Relaxed structures: SiMnSe4

Biaxial strain was applied to SiMnSe4 in the (100) plane. Positive strain is tensile. Indices refer to the conventional cell of the ordered crystal (C2/m). The atoms and the rest of the lattice relaxed, so that the only stress is the imposed one.

SiMnSe4 (C2/m), spin-polarized, relaxed in rVV10:
{"group": "C2/m", "cell": {"a": 13.183, "b": 3.552, "c": 6.256, "beta": 118.04}, "sites": [["Mn", "2a", 0, 0, 0], ["Se", "4i", 0.1206, 0.5, 0.9498], ["Se", "4i", 0.1214, 0, 0.4491], ["Si", "2d", 0, 0.5, 0.5]]}

SiMnSe4 (C2/m), -1% biaxial strain in the (100) plane, spin-polarized, relaxed in rVV10:
{"group": "C2/m", "cell": {"a": 13.322, "b": 3.517, "c": 6.194, "beta": 117.45}, "sites": [["Mn", "2a", 0, 0, 0], ["Se", "4i", 0.1202, 0.5, 0.9488], ["Se", "4i", 0.1207, 0, 0.4485], ["Si", "2d", 0, 0.5, 0.5]]}

SiMnSe4 (C2/m), -1% biaxial strain in the (100) plane, spin-polarized, relaxed in r2SCAN+rVV10:
{"group": "C2/m", "cell": {"a": 13.593, "b": 3.455, "c": 6.054, "beta": 116.29}, "sites": [["Mn", "2a", 0, 0, 0], ["Se", "4i", 0.1164, 0.5, 0.9436], ["Se", "4i", 0.1165, 0, 0.4498], ["Si", "2d", 0, 0.5, 0.5]]}

SiMnSe4 (C2/m), -0.5% biaxial strain in the (100) plane, spin-polarized, relaxed in rVV10:
{"group": "C2/m", "cell": {"a": 13.248, "b": 3.535, "c": 6.225, "beta": 117.76}, "sites": [["Mn", "2a", 0, 0, 0], ["Se", "4i", 0.1205, 0.5, 0.9493], ["Se", "4i", 0.1211, 0, 0.4489], ["Si", "2d", 0, 0.5, 0.5]]}

SiMnSe4 (C2/m), -0.5% biaxial strain in the (100) plane, spin-polarized, relaxed in r2SCAN+rVV10:
{"group": "C2/m", "cell": {"a": 13.553, "b": 3.472, "c": 6.084, "beta": 116.47}, "sites": [["Mn", "2a", 0, 0, 0], ["Se", "4i", 0.1164, 0.5, 0.9434], ["Se", "4i", 0.1166, 0, 0.4499], ["Si", "2d", 0, 0.5, 0.5]]}

SiMnSe4 (C2/m), +0.5% biaxial strain in the (100) plane, spin-polarized, relaxed in rVV10:
{"group": "C2/m", "cell": {"a": 13.128, "b": 3.57, "c": 6.288, "beta": 118.33}, "sites": [["Mn", "2a", 0, 0, 0], ["Se", "4i", 0.1208, 0.5, 0.9502], ["Se", "4i", 0.1217, 0, 0.4493], ["Si", "2d", 0, 0.5, 0.5]]}

SiMnSe4 (C2/m), +0.5% biaxial strain in the (100) plane, spin-polarized, relaxed in r2SCAN+rVV10:
{"group": "C2/m", "cell": {"a": 13.41, "b": 3.507, "c": 6.145, "beta": 116.94}, "sites": [["Mn", "2a", 0, 0, 0], ["Se", "4i", 0.1168, 0.5, 0.9435], ["Se", "4i", 0.1174, 0, 0.4507], ["Si", "2d", 0, 0.5, 0.5]]}

SiMnSe4 (C2/m), +1% biaxial strain in the (100) plane, spin-polarized, relaxed in rVV10:
{"group": "C2/m", "cell": {"a": 13.08, "b": 3.588, "c": 6.319, "beta": 118.62}, "sites": [["Mn", "2a", 0, 0, 0], ["Se", "4i", 0.1208, 0.5, 0.9506], ["Se", "4i", 0.122, 0, 0.4495], ["Si", "2d", 0, 0.5, 0.5]]}

SiMnSe4 (C2/m), +1% biaxial strain in the (100) plane, spin-polarized, relaxed in r2SCAN+rVV10:
{"group": "C2/m", "cell": {"a": 13.34, "b": 3.524, "c": 6.176, "beta": 117.22}, "sites": [["Mn", "2a", 0, 0, 0], ["Se", "4i", 0.1171, 0.5, 0.9437], ["Se", "4i", 0.1178, 0, 0.4511], ["Si", "2d", 0, 0.5, 0.5]]}

SiMnSe4 (C2/m), +1% biaxial strain in the (100) plane, other dimensions held, spin-polarized, relaxed in rVV10:
{"group": "C2/m", "cell": {"a": 13.212, "b": 3.588, "c": 6.319, "beta": 118.28}, "sites": [["Mn", "2a", 0, 0, 0], ["Se", "4i", 0.1196, 0.5, 0.9492], ["Se", "4i", 0.1207, 0, 0.4485], ["Si", "2d", 0, 0.5, 0.5]]}

SiMnSe4 (C2/m), +1% biaxial strain in the (100) plane, other dimensions held, spin-polarized, relaxed in r2SCAN+rVV10:
{"group": "C2/m", "cell": {"a": 13.514, "b": 3.524, "c": 6.176, "beta": 116.92}, "sites": [["Mn", "2a", 0, 0, 0], ["Se", "4i", 0.1156, 0.5, 0.9424], ["Se", "4i", 0.1163, 0, 0.4499], ["Si", "2d", 0, 0.5, 0.5]]}
